Trigonal Zr4WSi5 from first principles

This crystal was modelled from Hf4WSi5 (R-3m; itself made from Zr4WC5 by substitution) by replacing Hf by Zr.

How was it computed?
r2SCAN: meta-GGA DFT (our DFT code), gave the structure
PBEsol: plane-wave DFT (VASP), relaxed for itself
PET-MAD-S 1.6: machine-learned potential, relaxed for itself

Computing times, on virtual CPUs of a shared Intel Xeon (Granite Rapids) server
Method | k-points | One run
r2SCAN (our DFT code) | 10×10×10 | 2.7 min on 2 CPUs
r2SCAN (VASP) | 10×10×10 | not given
PBEsol (VASP) | 10×10×10 | not given
r2SCAN+SOC (our DFT code) | 10×10×10 | 7 min on 4 CPUs
PET-MAD-S 1.6 | n/a | under 1 s on 1 CPU
One run is the wall time to compute the 10-atom cell from scratch, at fixed geometry with those k-points, plus any analysis of its bands, orbitals and charges, which differs between methods.

A machine-learned potential finds that this structure, once disturbed, distorts and gains at least 44 meV per atom. The density of states is a broadened average over interpolated bands, and can be 20% or more from the value at the Fermi level itself. The orbitals' densities at the program's own Fermi level add up to more than the r2SCAN density of states. Two such values in three are over 10% too low, and some by half.

Where are the atoms?
{"space_group": "R-3m (No. 166, hexagonal axes)", "abc_angstrom": [3.771, 3.771, 45.781], "angles": [90, 90, 120], "sites": [["Si", "6c", 0, 0, 0.403], ["Si", "3a", 0, 0, 0], ["Si", "6c", 0, 0, 0.1941], ["Zr", "6c", 0, 0, 0.1046], ["Zr", "6c", 0, 0, 0.2985], ["W", "3b", 0, 0, 0.5]]}

What does the calculation predict?
Formation energy (eV/atom): r2SCAN gives −0.496, PBEsol gives −0.511, PET-MAD-S 1.6 gives −0.489
Volume per atom (Å³): r2SCAN gives 18.79, PBEsol gives 18.29, PET-MAD-S 1.6 gives 18.56
Bulk modulus (GPa): PET-MAD-S 1.6 gives 131
Density of states at E_F (states/eV per atom): r2SCAN gives 0.27, PBEsol gives 0.39

It has no band gap in r2SCAN, and the states at the Fermi level are mainly Zr d, Si p and W d.

What is known of its stability?
At 0 K, PET-MAD-S 1.6 finds it unstable, with imaginary vibration in a supercell of 40 atoms (down to 108i cm⁻¹).